Relaxed structures: GdNbO4

In GdNbO4, one O atom in 16 (3-fold site) was replaced by N, F or P. All runs used one cell of 24 atoms, in which the atoms and the lattice relaxed.

N substituting for O (3-fold site) in GdNbO4 (C2/c), 1 in 16, spin-polarized, relaxed in PBEsol:
24
Lattice="0.1856 -5.5031 3.7872 0.1603 5.5492 3.8558 -7.1193 0.0164 -0.0035" pbc="T T T"
O -2.511 -0.336 0.764
Nb -4.404 1.176 0.939
O -6.293 -0.327 1.147
O -1.118 3.235 2.53
N -4.681 -2.355 2.571
O -4.214 0.364 2.664
Gd -2.524 -1.404 2.863
Nb -6.108 -1.125 2.89
Gd -6.108 4.134 2.896
O -0.91 0.399 3.048
O -0.423 -2.285 3.214
O -3.968 3.244 3.23
O -2.795 -3.181 4.428
O -6.375 2.35 4.412
O -5.915 -0.291 4.613
Gd -0.663 -4.069 4.739
Nb -0.678 1.202 4.775
Gd -4.227 1.451 4.769
O -5.625 -3.141 5.038
O -2.571 -0.313 4.966
O -2.082 2.363 5.11
O -0.474 0.391 6.514
Nb -2.344 -1.126 6.685
O -4.267 0.394 6.87

F substituting for O (3-fold site) in GdNbO4 (C2/c), 1 in 16, spin-polarized, relaxed in PBEsol:
24
Lattice="0.1835 -5.5045 3.89 0.2044 5.5217 3.9145 -6.962 -0.0132 -0.0496" pbc="T T T"
O -2.505 -0.367 0.815
Nb -4.302 1.057 0.94
O -6.078 -0.327 1.049
F -4.61 -2.328 2.473
O -1.083 3.204 2.556
O -4.17 0.268 2.744
Gd -2.459 -1.457 2.908
Nb -6.124 -0.926 2.916
Gd -5.921 4.064 2.896
O -0.801 0.345 3.059
O -0.323 -2.307 3.298
O -3.803 3.203 3.274
O -2.763 -3.218 4.453
O -6.2 2.313 4.451
Gd -0.636 -4.056 4.841
O -5.766 -0.292 4.754
Gd -4.085 1.397 4.798
Nb -0.59 1.113 4.911
O -2.418 -0.356 4.999
O -5.46 -3.215 5.186
O -1.985 2.3 5.29
O -0.503 0.345 6.703
Nb -2.254 -1.086 6.805
O -4.053 0.374 6.937

P substituting for O (3-fold site) in GdNbO4 (C2/c), 1 in 16, spin-polarized, relaxed in PBEsol:
24
Lattice="0.3106 -5.5592 3.7059 -0.0034 5.7363 3.9789 -7.1743 0.2004 0.0358" pbc="T T T"
O -2.327 -0.361 0.791
O -6.416 -0.017 1.04
O -5.961 2.48 1.676
P -5.046 -2.547 2.633
O -4.357 0.418 2.615
O -1.207 3.444 2.642
Gd -2.54 -1.313 2.834
Nb -6.339 -0.539 2.91
O -0.872 0.559 3.042
Gd -6.184 4.369 3.05
O -0.481 -2.057 3.244
O -3.999 3.42 3.33
O -2.781 -3.172 4.391
Nb -4.32 -4.19 4.566
Gd -0.586 -3.951 4.635
O -6.433 2.641 4.623
O -5.969 -0.008 4.698
Gd -4.18 1.511 4.686
O -2.514 -0.168 4.937
Nb -0.769 1.368 4.858
O -2.144 2.529 5.233
O -0.518 0.602 6.545
Nb -2.298 -0.948 6.751
O -4.164 0.46 6.918
